Relaxed structures: InGa3BP5

In InGa3BP5, a fraction x of the Ga atoms was replaced by Al. Every composition used one cell of 20 atoms with 6 of these sites, and the atoms and the lattice relaxed.

InGa3BP5 (Cm), relaxed in PBEsol (VASP):
{"group": "Cm", "cell": {"a": 6.538, "b": 3.787, "c": 15.773, "beta": 97.85}, "sites": [["B", "2a", 0.4006, 0, 0.2024], ["Ga", "2a", 0.0053, 0, 0.0145], ["Ga", "2a", 0.1041, 0.5, 0.8123], ["Ga", "2a", 0.2932, 0.5, 0.3799], ["In", "2a", 0.1994, 0, 0.5986], ["P", "2a", 0.0552, 0, 0.1648], ["P", "2a", 0.1544, 0.5, 0.9622], ["P", "2a", 0.2532, 0, 0.7597], ["P", "2a", 0.3424, 0.5, 0.5284], ["P", "2a", 0.4421, 0, 0.3272]]}

InAl3BP5 (Cm), relaxed in PBEsol (VASP):
{"group": "Cm", "cell": {"a": 6.565, "b": 3.803, "c": 15.878, "beta": 97.84}, "sites": [["Al", "2a", 0.2063, 0, 0.6191], ["Al", "2a", 0.3961, 0, 0.1886], ["Al", "2a", 0.495, 0.5, 0.9858], ["B", "2a", 0.0995, 0.5, 0.7974], ["In", "2a", 0.3002, 0.5, 0.4011], ["P", "2a", 0.0578, 0.5, 0.6726], ["P", "2a", 0.1569, 0, 0.4705], ["P", "2a", 0.2472, 0.5, 0.2411], ["P", "2a", 0.3462, 0, 0.0387], ["P", "2a", 0.445, 0.5, 0.8353]]}
